Relaxed structures: Ba4SiCl4

In Ba4SiCl4, every Cl atom was replaced by F, Br or I. Each began in the structure of Ba4SiCl4, and the atoms and the lattice relaxed within its symmetry.

Ba4SiBr4 (C2/m), held on the lattice of Ba4SiCl4, relaxed in PBEsol (VASP):
{"group": "C2/m", "cell": {"a": 15.356, "b": 4.654, "c": 11.425, "beta": 122.0}, "sites": [["Ba", "4i", 0.0894, 0.5, 0.9017], ["Ba", "4i", 0.2014, 0, 0.2881], ["Br", "4i", 0.1156, 0.5, 0.3961], ["Br", "4i", 0.1912, 0, 0.7938], ["Si", "2a", 0, 0, 0]]}
